Relaxed structures: LaRhSn

In LaRhSn, one Sn atom in 9 was replaced by Ga or Bi. All runs used one cell of 27 atoms, in which the atoms and the lattice relaxed.

LaRhSn (P31m), relaxed in r2SCAN:
{"group": "P31m", "cell": {"a": 7.508, "c": 4.245}, "sites": [["La", "3c", 0, 0.583, 0], ["Rh", "1a", 0, 0, 0.0003], ["Rh", "2b", "1/3", "2/3", 0.4995], ["Sn", "3c", 0, 0.2443, 0.5003]]}

LaRhSn (P31m), relaxed in PBEsol:
{"group": "P31m", "cell": {"a": 7.41, "c": 4.213}, "sites": [["La", "3c", 0, 0.5828, 0], ["Rh", "1a", 0, 0, 0.0002], ["Rh", "2b", "1/3", "2/3", 0.4995], ["Sn", "3c", 0, 0.2457, 0.5002]]}

LaRhSn (P31m), relaxed in HSE06:
{"group": "P31m", "cell": {"a": 7.488, "c": 4.227}, "sites": [["La", "3c", 0, 0.5833, 0.9999], ["Rh", "1a", 0, 0, 0.0001], ["Rh", "2b", "1/3", "2/3", 0.4999], ["Sn", "3c", 0, 0.2439, 0.5002]]}

Ga substituting for Sn in LaRhSn (P31m), 1 in 9, relaxed in r2SCAN:
27
Lattice="3.7266 -6.4845 -4.2465 -7.4531 0 -4.2464 3.7266 6.4845 -4.2465" pbc="T T T"
Sn 0.904 -1.578 -10.613
Sn -1.835 0 -10.609
Sn 0.904 1.578 -10.613
La -1.552 -2.716 -8.493
Rh -0.011 0 -8.494
La 3.158 0 -8.54
Rh 7.411 0 -8.501
La -1.552 2.716 -8.493
Rh 0.014 -4.342 -6.364
Rh -3.742 -2.18 -6.368
Rh 3.729 -2.179 -6.369
Sn 0.927 -1.572 -6.382
Sn -1.832 0 -6.375
Sn 0.927 1.572 -6.382
Rh -3.742 2.18 -6.368
Rh 3.729 2.179 -6.369
Rh 0.014 4.342 -6.364
La 2.157 -3.802 -4.259
La 2.157 3.802 -4.259
La -1.55 -2.675 -4.236
La -4.3 0 -4.207
Rh -0.038 0 -4.24
La 3.092 0 -4.238
La -1.55 2.675 -4.236
Sn 0.885 -1.559 -2.117
Ga -1.735 0 -2.128
Sn 0.885 1.559 -2.117

Ga substituting for Sn in LaRhSn (P31m), 1 in 9, relaxed in PBEsol:
27
Lattice="3.6787 -6.393 -4.2163 -7.3573 0 -4.2163 3.6787 6.393 -4.2163" pbc="T T T"
Sn 0.903 -1.569 -10.536
Sn -1.817 0 -10.53
Sn 0.903 1.569 -10.536
La 3.116 0 -8.47
La -1.533 -2.68 -8.436
Rh -0.004 0 -8.433
Rh 7.325 0 -8.437
La -1.533 2.68 -8.436
Rh 0.03 -4.298 -6.319
Rh -3.695 -2.143 -6.326
Rh 3.68 -2.144 -6.322
Sn 0.914 -1.567 -6.336
Sn -1.82 0 -6.336
Sn 0.914 1.567 -6.336
Rh -3.695 2.143 -6.326
Rh 3.68 2.144 -6.322
Rh 0.03 4.298 -6.319
La 2.129 -3.749 -4.227
La -1.533 -2.636 -4.205
La -4.245 0 -4.181
Rh -0.036 0 -4.213
La 3.05 0 -4.213
La -1.533 2.636 -4.205
La 2.129 3.749 -4.227
Sn 0.875 -1.547 -2.104
Ga -1.752 0 -2.111
Sn 0.875 1.547 -2.104

Ga substituting for Sn in LaRhSn (P31m), 1 in 9, relaxed in HSE06:
27
Lattice="3.7146 -6.4831 -4.2239 -7.4279 0 -4.2227 3.7146 6.4831 -4.2239" pbc="T T T"
Sn 0.903 -1.567 -10.556
Sn 0.903 1.567 -10.556
Sn -1.834 0 -10.549
La 3.138 0 -8.484
Rh 7.369 0 -8.458
La -1.54 -2.713 -8.442
Rh -0.021 0 -8.445
La -1.54 2.713 -8.442
Rh -0.002 -4.312 -6.33
Rh -3.728 -2.197 -6.335
Rh 3.724 -2.192 -6.335
Sn 0.933 -1.568 -6.347
Sn -1.83 0 -6.337
Sn 0.933 1.568 -6.347
Rh -3.728 2.197 -6.335
Rh 3.724 2.192 -6.335
Rh -0.002 4.312 -6.33
La 2.156 -3.799 -4.231
La -1.536 -2.68 -4.225
La -4.299 0 -4.194
Rh -0.045 0 -4.217
La 3.081 0 -4.212
La -1.536 2.68 -4.225
La 2.156 3.799 -4.231
Sn 0.89 -1.557 -2.105
Ga -1.713 0 -2.119
Sn 0.89 1.557 -2.105

Bi substituting for Sn in LaRhSn (P31m), 1 in 9, relaxed in r2SCAN:
27
Lattice="3.7831 -6.5313 -4.2217 -7.5654 0 -4.2209 3.7831 6.5313 -4.2217" pbc="T T T"
Sn 0.923 -1.597 -10.554
Sn -1.838 0 -10.555
Sn 0.923 1.597 -10.554
La -1.574 -2.721 -8.429
Rh 0.011 0 -8.44
La 3.118 0 -8.415
La -1.574 2.721 -8.429
Rh -0.056 -4.295 -6.329
Rh -3.778 -2.165 -6.329
Rh 3.781 -2.179 -6.338
Sn 0.922 -1.602 -6.324
Sn -1.838 0 -6.33
Sn 0.922 1.602 -6.324
Rh -3.778 2.165 -6.329
Rh 3.781 2.179 -6.338
Rh -0.056 4.295 -6.329
La 2.22 -3.804 -4.225
La -1.568 -2.738 -4.229
Rh -7.528 0 -4.227
La -4.441 0 -4.242
Rh 0.035 0 -4.22
La 3.168 0 -4.226
La -1.568 2.738 -4.229
La 2.22 3.804 -4.225
Sn 0.966 -1.616 -2.121
Bi -1.913 0 -2.112
Sn 0.966 1.616 -2.121

Bi substituting for Sn in LaRhSn (P31m), 1 in 9, relaxed in PBEsol:
27
Lattice="3.7303 -6.4438 -4.1931 -7.4603 0 -4.1927 3.7303 6.4438 -4.1931" pbc="T T T"
Sn 0.913 -1.586 -10.482
Sn -1.826 0 -10.486
Sn 0.913 1.586 -10.482
La -1.557 -2.684 -8.376
Rh 0.009 0 -8.384
La 3.078 0 -8.365
La -1.557 2.684 -8.376
Rh -0.047 -4.248 -6.288
Rh -3.723 -2.139 -6.286
Rh 3.728 -2.148 -6.295
Sn 0.915 -1.588 -6.283
Sn -1.825 0 -6.286
Sn 0.915 1.588 -6.283
Rh -3.723 2.139 -6.286
Rh 3.728 2.148 -6.295
Rh -0.047 4.248 -6.288
La 2.186 -3.75 -4.196
La -1.551 -2.702 -4.199
Rh -7.425 0 -4.197
La -4.375 0 -4.209
Rh 0.031 0 -4.192
La 3.124 0 -4.197
La -1.551 2.702 -4.199
La 2.186 3.75 -4.196
Sn 0.953 -1.601 -2.105
Bi -1.883 0 -2.097
Sn 0.953 1.601 -2.105

Bi substituting for Sn in LaRhSn (P31m), 1 in 9, relaxed in HSE06:
27
Lattice="3.7747 -6.512 -4.1971 -7.5487 0 -4.1965 3.7747 6.512 -4.1971" pbc="T T T"
Sn 0.922 -1.591 -10.492
Sn -1.835 0 -10.493
Sn 0.922 1.591 -10.492
La -1.568 -2.715 -8.38
Rh 0.006 0 -8.392
La 3.11 0 -8.372
La -1.568 2.715 -8.38
Rh -0.042 -4.294 -6.294
Rh -3.771 -2.157 -6.295
Rh 3.768 -2.175 -6.303
Sn 0.917 -1.596 -6.287
Sn -1.835 0 -6.296
Sn 0.917 1.596 -6.287
Rh -3.771 2.157 -6.295
Rh 3.768 2.175 -6.303
Rh -0.042 4.294 -6.294
La 2.216 -3.793 -4.201
La -1.561 -2.727 -4.201
Rh -7.523 0 -4.203
La -4.427 0 -4.211
Rh 0.021 0 -4.192
La 3.156 0 -4.202
La -1.561 2.727 -4.201
La 2.216 3.793 -4.201
Sn 0.963 -1.607 -2.107
Bi -1.902 0 -2.098
Sn 0.963 1.607 -2.107
